KGdOSe (R3m)

The starting structure is that of EuO (Fm-3m), with half of the O replaced by Se and Eu replaced by equal parts of K and Gd in one ordered arrangement.

We optimised the atoms and lattice with plane-wave PBE in VASP, keeping the symmetry. For comparison we relaxed it with the machine-learned potential SevenNet-l3i5.

Computing times, on virtual CPUs of a shared server
Method | k-points | One run
PBE (VASP) | 8×8×8 | 4.3 min on 4 CPUs
SevenNet-l3i5 | n/a | under 1 s on 1 CPU
One run is the wall time to compute the 4-atom cell from scratch, at fixed geometry with those k-points, plus any analysis of its bands, orbitals and charges, which differs between methods.

PBE: Without U the 4f levels lie too near the Fermi level. The spins were started parallel, and another order may lie lower.

data_KGdOSe
_symmetry_space_group_name_H-M 'R3m'
_symmetry_Int_Tables_number 160
_cell_length_a 3.845
_cell_length_b 3.845
_cell_length_c 21.424
_cell_angle_alpha 90
_cell_angle_beta 90
_cell_angle_gamma 120
loop_
_atom_site_label
_atom_site_fract_x
_atom_site_fract_y
_atom_site_fract_z
O1 0 0 0.2269
K1 0 0 0.9935
Se1 0 0 0.764
Gd1 0 0 0.5156

K has 3 O at 3.08 and 3 Se at 3.14 Å; Gd has 3 O at 2.42 and 3 Se at 2.87 Å.

Property | PBE | SevenNet-l3i5
Band gap (eV) | 1.22 | n/a
Formation energy (eV/atom) | −2.112 | −2.138
Spin moment per atom (μB) | 1.75 | n/a
Volume per atom (Å³) | 22.86 | 22.77
Bulk modulus (GPa) | n/a | 44
Harmonic-mean hole mass (m_e) | 0.47 | n/a
Highest TO phonon at Γ (cm⁻¹) | 316 | 329

In PBE the valence edge is mainly Se p; the conduction edge is mainly Gd f.

At 0 K, PBE finds no imaginary vibration at the zone centre.